Relaxed structures: CoNi3Si4

Biaxial strain was applied to CoNi3Si4 in the (010) plane. Positive strain is tensile. Indices refer to the conventional cell of the ordered crystal (Pm). The atoms and the rest of the lattice relaxed, so that the only stress is the imposed one.

CoNi3Si4 (Pm), +1.5% biaxial strain in the (010) plane, relaxed in PBE (VASP):
{"group": "Pm", "cell": {"a": 5.303, "b": 3.151, "c": 5.813, "beta": 90.17}, "sites": [["Co", "1a", 0.5054, 0, 0.3086], ["Ni", "1a", 0.0069, 0, 0.1894], ["Ni", "1b", 0.4946, 0.5, 0.6925], ["Ni", "1b", 0.9959, 0.5, 0.8082], ["Si", "1a", 0.1858, 0, 0.5686], ["Si", "1a", 0.6801, 0, 0.9326], ["Si", "1b", 0.3223, 0.5, 0.0754], ["Si", "1b", 0.8091, 0.5, 0.4246]]}

CoNi3Si4 (Pm), +3% biaxial strain in the (010) plane, relaxed in PBE (VASP):
{"group": "Pm", "cell": {"a": 5.382, "b": 3.079, "c": 5.899, "beta": 90.17}, "sites": [["Co", "1a", 0.5045, 0, 0.3081], ["Ni", "1a", 0.006, 0, 0.1898], ["Ni", "1b", 0.4953, 0.5, 0.6935], ["Ni", "1b", 0.9968, 0.5, 0.8076], ["Si", "1a", 0.1866, 0, 0.5645], ["Si", "1a", 0.6818, 0, 0.9364], ["Si", "1b", 0.3209, 0.5, 0.0714], ["Si", "1b", 0.8082, 0.5, 0.4288]]}

CoNi3Si4 (Pm), +4.5% biaxial strain in the (010) plane, relaxed in PBE (VASP):
{"group": "Pm", "cell": {"a": 5.46, "b": 3.001, "c": 5.985, "beta": 90.17}, "sites": [["Co", "1a", 0.5034, 0, 0.3079], ["Ni", "1a", 0.0056, 0, 0.1902], ["Ni", "1b", 0.496, 0.5, 0.6943], ["Ni", "1b", 0.9976, 0.5, 0.8072], ["Si", "1a", 0.1869, 0, 0.5606], ["Si", "1a", 0.6835, 0, 0.9399], ["Si", "1b", 0.3197, 0.5, 0.0677], ["Si", "1b", 0.8072, 0.5, 0.4323]]}

CoNi3Si4 (Pm), +4.5% biaxial strain in the (010) plane, other dimensions held, relaxed in PBE (VASP):
{"group": "Pm", "cell": {"a": 5.46, "b": 3.234, "c": 5.985, "beta": 90.17}, "sites": [["Co", "1a", 0.5024, 0, 0.3059], ["Ni", "1a", 0.0038, 0, 0.1925], ["Ni", "1b", 0.4975, 0.5, 0.6953], ["Ni", "1b", 0.9997, 0.5, 0.805], ["Si", "1a", 0.189, 0, 0.5679], ["Si", "1a", 0.6823, 0, 0.9337], ["Si", "1b", 0.3204, 0.5, 0.0755], ["Si", "1b", 0.8049, 0.5, 0.4242]]}
